Relaxed structures: Ga2AlAs3

In Ga2AlAs3, every As atom was replaced by N, P or Sb. Each began in the structure of Ga2AlAs3, and the atoms and the lattice relaxed within its symmetry.

Ga2AlP3 (I-4m2), held on the lattice of Ga2AlAs3, relaxed in PBE (VASP):
{"group": "I-4m2", "cell": {"a": 4.066, "c": 17.206}, "sites": [["Al", "2a", 0, 0, 0], ["Ga", "4e", 0, 0, 0.3335], ["P", "2d", 0, 0.5, 0.75], ["P", "4f", 0, 0.5, 0.0824]]}
